Co2Ga2SiO8 (C2/m)

The starting structure is that of Ga4GeO8 (C2/m), with the Ga on one of its sites replaced by Co, and Ge replaced by Si.

Method
VASP relaxed the atoms and the lattice in PBE+U, with PBE PAW potentials (O, Si, Co, Ga_d), a 520 eV cutoff, Gaussian smearing of 0.05 eV, U = 3.32 eV on Co d and 8×8×8 k-points along the computed cell's own vectors. r2SCAN was run once at that geometry, with no U, from the same starting spins. The spins are collinear and spin–orbit coupling is left out, so no moment has an orbital part. An atom's moment is the part within a sphere round it, so the atoms' moments needn't add up to the cell's.

Computing times, on virtual CPUs of a shared server
Method | k-points | Work | Runs | Total CPU time
PBE+U (VASP) | 8×8×8 | 1 cell of 13 atoms, relaxed | 17 | 17 h
r2SCAN (VASP) | 8×8×8 | 1 cell of 13 atoms, fixed geometry | 1 | 64 min
A total includes any relaxation, mostly from another method's geometry, and further runs for band edges, spin states, other properties or references, whose cells and meshes can differ.

The PBE+U formation energy is against the pure elements, each relaxed by the same method but with no U on Co. It includes the fitted corrections of Wang et al. (2021) that the Materials Project uses: −0.687 eV for each O and −1.638 eV for each Co. In a test on known compounds, such values lay typically 0.05 eV per atom from measured enthalpies, and over 0.18 in one case of ten. It doesn't show whether the crystal is stable against other compounds.

Structure
The crystal is monoclinic (C2/m). Its 13-atom cell in JSON:
{"lattice_angstrom": [[0.0, -2.936, 0.0], [-5.9702, 1.468, 0.0738], [-0.5945, 1.468, -7.4983]], "species": ["O", "O", "O", "O", "O", "O", "O", "O", "Si", "Co", "Co", "Ga", "Ga"], "fractional": [[0.8752, 0.4549, 0.2955], [0.1248, 0.5451, 0.7045], [0.434, 0.8108, 0.0571], [0.566, 0.1892, 0.9429], [0.6473, 0.8322, 0.4625], [0.8511, 0.9209, 0.7813], [0.1489, 0.0791, 0.2187], [0.3527, 0.1678, 0.5375], [0.0, 0.0, 0.0], [0.7542, 0.1396, 0.3689], [0.2458, 0.8604, 0.6311], [0.4517, 0.6332, 0.2703], [0.5483, 0.3668, 0.7297]]}

Spin moments in μB, in the same order of atoms:
PBE+U: 0.00 0.00 0.00 0.00 0.00 0.00 0.00 0.00 0.00 0.00 0.00 0.00 0.00
r2SCAN: 0.00 0.00 0.00 0.00 0.00 0.00 0.00 0.00 0.00 0.00 0.00 0.00 0.00

Results
Net spin moment of the 13-atom cell: PBE+U gives 0.00 μB, r2SCAN gives 0.01 μB
Formation energy: PBE+U gives −2.026 eV/atom
Volume: PBE+U gives 10.12 Å³ per atom

In PBE+U the state given has no atom with a moment of 0.1 μB or more, and a gap at the computed k-points. Its spins started with sizes of 0.6 μB on Co. The crystal was first relaxed from a start with parallel spins, and two other patterns of signs were then tried at that geometry. Both ended with much the same moments as the first. An order that wasn't tried may lie lower. The same was done from high starting moments on Co, which ended 34 meV per atom higher, with up to 3.1 μB on Co. The relaxation kept the symmetry of the atoms and their starting spins. Any distortions of under 0.02 Å were then averaged out.